Tetragonal Ni9ZnP2 from first principles

Ni9ZnP2 was modelled from Ni9ZnSb2 (P4/mmm) by replacing Sb by P.

The geometry is from r2SCAN (500 eV cutoff) under symmetry constraints. Values from the hybrid HSE06 and PBEsol follow a separate relaxation.

Computing times, on virtual CPUs of a shared AMD EPYC server
Method | k-points | One run
r2SCAN | 8×8×3 | 43 s on 1 CPU
PBEsol | 8×8×3 | 31 s on 1 CPU
r2SCAN (second run) | 8×8×3 | 29 s on 1 CPU
HSE06 | 8×8×3 | 53 s on 6 CPUs
PBEsol+DMFT (w2dynamics) | 10×10×4 | not given
One run is the wall time to compute the 12-atom cell from scratch, at fixed geometry with those k-points, plus any analysis of its bands, orbitals and charges, which differs between methods. DMFT's k-points and times are for primitive cells, which can have fewer atoms, and one run covers its bands and all the iterations of its loop.

A machine-learned potential finds that this structure, once disturbed, distorts and gains at least 51 meV per atom. The properties listed below are for a state with no moment on Ni. The formation energy's elemental references include orthorhombic P. HSE06 tends to make a metal's bands too wide and its moments too large, so a GGA is often nearer to measurement. The density of states is a broadened average over interpolated bands, and can be 20% or more from the value at the Fermi level itself.

{"space_group": "P4/mmm (No. 123)", "abc_angstrom": [3.48, 3.48, 10.423], "angles": [90, 90, 90], "sites": [["Ni", "1a", 0, 0, 0], ["Ni", "2e", 0, 0.5, 0.5], ["Ni", "2g", 0, 0, 0.3397], ["Ni", "4i", 0, 0.5, 0.1757], ["Zn", "1c", 0.5, 0.5, 0], ["P", "2h", 0.5, 0.5, 0.3263]]}

Property | Method and value
Formation energy (eV/atom) | r2SCAN gives −0.228, HSE06 gives −0.178, PBEsol gives −0.309
Volume per atom (Å³) | r2SCAN gives 10.52, HSE06 gives 10.51, PBEsol gives 10.44
Bulk modulus (GPa) | r2SCAN gives 217, PBEsol gives 224
Density of states within 0.4 eV of E_F (states/eV per atom) | r2SCAN gives 0.77, HSE06 gives 0.48, PBEsol gives 0.81

It has no band gap in r2SCAN, and the states at the Fermi level are mainly Ni d. It has none in HSE06 either. Dynamical mean-field theory (PBEsol+DMFT in w2dynamics; U = 8.5 eV and J = 0.93 eV on Ni d; a static U of 2 eV on P p) describes the paramagnet at 600 K. Such results depend on U and J, and some true Mott insulators stay metals. The paramagnet is a Fermi liquid. It has a mass enhancement of 1.6 and no large unscreened d moment.

At 0 K, PBEsol finds no imaginary vibration at the zone centre, though the machine-learned potential SevenNet-0 finds it unstable, with imaginary vibration at the zone centre (down to 87i cm⁻¹).